Crystal record: ZrInAl2 (I-4m2)

The starting structure is a calculated one from the Alexandria database (agm003168906).

Method
We optimised the atoms and lattice with plane-wave r2SCAN in VASP, keeping the symmetry. We then ran the hybrid HSE06 (VASP) on the result. For comparison we relaxed it with PBEsol (VASP) and the machine-learned potential PET-MAD-S 1.6.

Computing times, on virtual CPUs of a shared AMD EPYC server
Method | k-points | One run
r2SCAN (VASP) | 11×11×11 | not given
r2SCAN (GPAW) | 11×11×11 | 2.9 min on 8 CPUs
PBEsol (VASP) | 11×11×11 | not given
OFR2 (VASP) | 11×11×11 | not given
r2SCAN-L (VASP) | 11×11×11 | not given
HSE06 (VASP) | 10×10×10 | not given
PET-MAD-S 1.6 | n/a | under 1 s on 1 CPU
One run is the wall time to compute the 4-atom cell from scratch, at fixed geometry with those k-points, plus any analysis of its bands, orbitals and charges, which differs between methods. HSE06 (VASP) takes its exact exchange from every second k-point along each axis.

The Fermi velocity is from interpolated bands, which at times puts it 10 to 20% too low. HSE06 tends to make a metal's bands too wide and its moments too large, so a GGA is often nearer to measurement. The density of states is a broadened average over interpolated bands, and can be 20% or more from the value at the Fermi level itself.

Structure
data_ZrInAl2
_symmetry_space_group_name_H-M 'I-4m2'
_symmetry_Int_Tables_number 119
_cell_length_a 4.034
_cell_length_b 4.034
_cell_length_c 9.327
_cell_angle_alpha 90
_cell_angle_beta 90
_cell_angle_gamma 90
loop_
_atom_site_label
_atom_site_fract_x
_atom_site_fract_y
_atom_site_fract_z
Al1 0 0 0.5
Al2 0 0.5 0.25
Zr1 0 0 0
In1 0.5 0 0.25

Properties
Property | r2SCAN | HSE06 | PBEsol | PET-MAD-S 1.6
Formation energy (eV/atom) | −0.407 | n/a | −0.395 | −0.421
Volume per atom (Å³) | 18.97 | n/a | 18.68 | 18.84
Bulk modulus (GPa) | n/a | n/a | n/a | 93
Density of states at E_F (states/eV per atom) | 0.30 | 0.26 | 0.33 | n/a
Highest phonon at Γ (cm⁻¹) | n/a | n/a | 310 | 304
Mean Fermi velocity (10⁵ m/s) | 6.8 | 8.1 | 6.3 | n/a

It has no band gap in r2SCAN, and the states at the Fermi level are mainly Zr d. It has none in HSE06 either.

Stability
At 0 K, PBEsol finds no imaginary vibration at the zone centre.